Relaxed structures: LaSn3

In LaSn3, every Sn atom was replaced by Al or Pt. Each began in the structure of LaSn3, and the atoms and the lattice relaxed within its symmetry.

LaSn3 (Pm-3m), relaxed in SG4 (VASP):
{"group": "Pm-3m", "cell": {"a": 4.72}, "sites": [["La", "1a", 0, 0, 0], ["Sn", "3c", 0, 0.5, 0.5]]}

LaSn3 (Pm-3m), relaxed in WC (Quantum ESPRESSO):
{"group": "Pm-3m", "cell": {"a": 4.738}, "sites": [["La", "1a", 0, 0, 0], ["Sn", "3c", 0, 0.5, 0.5]]}

LaSn3 (Pm-3m), relaxed in HISS (our DFT code):
{"group": "Pm-3m", "cell": {"a": 4.783}, "sites": [["La", "1a", 0, 0, 0], ["Sn", "3c", 0, 0.5, 0.5]]}

LaAl3 (Pm-3m), relaxed in r2SCAN (our DFT code):
{"group": "Pm-3m", "cell": {"a": 4.441}, "sites": [["Al", "3c", 0, 0.5, 0.5], ["La", "1a", 0, 0, 0]]}

LaAl3 (Pm-3m), relaxed in PBEsol (our DFT code):
{"group": "Pm-3m", "cell": {"a": 4.405}, "sites": [["Al", "3c", 0, 0.5, 0.5], ["La", "1a", 0, 0, 0]]}

LaAl3 (Pm-3m), relaxed in SG4 (VASP):
{"group": "Pm-3m", "cell": {"a": 4.398}, "sites": [["Al", "3c", 0, 0.5, 0.5], ["La", "1a", 0, 0, 0]]}

LaAl3 (Pm-3m), relaxed in WC (Quantum ESPRESSO):
{"group": "Pm-3m", "cell": {"a": 4.413}, "sites": [["Al", "3c", 0, 0.5, 0.5], ["La", "1a", 0, 0, 0]]}

LaAl3 (Pm-3m), relaxed in rSCAN (GPAW):
{"group": "Pm-3m", "cell": {"a": 4.446}, "sites": [["Al", "3c", 0, 0.5, 0.5], ["La", "1a", 0, 0, 0]]}

LaAl3 (Pm-3m), relaxed in HSE06 (our DFT code):
{"group": "Pm-3m", "cell": {"a": 4.432}, "sites": [["Al", "3c", 0, 0.5, 0.5], ["La", "1a", 0, 0, 0]]}

LaAl3 (Pm-3m), relaxed in HISS (our DFT code):
{"group": "Pm-3m", "cell": {"a": 4.43}, "sites": [["Al", "3c", 0, 0.5, 0.5], ["La", "1a", 0, 0, 0]]}

LaPt3 (Pm-3m), relaxed in SG4 (VASP):
{"group": "Pm-3m", "cell": {"a": 4.16}, "sites": [["La", "1a", 0, 0, 0], ["Pt", "3c", 0, 0.5, 0.5]]}

LaPt3 (Pm-3m), relaxed in WC (Quantum ESPRESSO):
{"group": "Pm-3m", "cell": {"a": 4.18}, "sites": [["La", "1a", 0, 0, 0], ["Pt", "3c", 0, 0.5, 0.5]]}

LaPt3 (Pm-3m), relaxed in HSE06 (our DFT code):
{"group": "Pm-3m", "cell": {"a": 4.203}, "sites": [["La", "1a", 0, 0, 0], ["Pt", "3c", 0, 0.5, 0.5]]}

LaPt3 (Pm-3m), relaxed in HISS (our DFT code):
{"group": "Pm-3m", "cell": {"a": 4.202}, "sites": [["La", "1a", 0, 0, 0], ["Pt", "3c", 0, 0.5, 0.5]]}

LaPt3 (Pm-3m), held on the lattice of LaSn3, relaxed in r2SCAN (our DFT code):
{"group": "Pm-3m", "cell": {"a": 4.798}, "sites": [["La", "1a", 0, 0, 0], ["Pt", "3c", 0, 0.5, 0.5]]}

LaPt3 (Pm-3m), held on the lattice of LaSn3, relaxed in PBEsol (our DFT code):
{"group": "Pm-3m", "cell": {"a": 4.732}, "sites": [["La", "1a", 0, 0, 0], ["Pt", "3c", 0, 0.5, 0.5]]}

LaPt3 (Pm-3m), held on the lattice of LaSn3, relaxed in SG4 (VASP):
{"group": "Pm-3m", "cell": {"a": 4.72}, "sites": [["La", "1a", 0, 0, 0], ["Pt", "3c", 0, 0.5, 0.5]]}

LaPt3 (Pm-3m), held on the lattice of LaSn3, relaxed in WC (Quantum ESPRESSO):
{"group": "Pm-3m", "cell": {"a": 4.738}, "sites": [["La", "1a", 0, 0, 0], ["Pt", "3c", 0, 0.5, 0.5]]}

LaPt3 (Pm-3m), held on the lattice of LaSn3, relaxed in rSCAN (GPAW):
{"group": "Pm-3m", "cell": {"a": 4.8}, "sites": [["La", "1a", 0, 0, 0], ["Pt", "3c", 0, 0.5, 0.5]]}

LaPt3 (Pm-3m), held on the lattice of LaSn3, relaxed in HSE06 (our DFT code):
{"group": "Pm-3m", "cell": {"a": 4.789}, "sites": [["La", "1a", 0, 0, 0], ["Pt", "3c", 0, 0.5, 0.5]]}

LaPt3 (Pm-3m), held on the lattice of LaSn3, relaxed in HISS (our DFT code):
{"group": "Pm-3m", "cell": {"a": 4.783}, "sites": [["La", "1a", 0, 0, 0], ["Pt", "3c", 0, 0.5, 0.5]]}
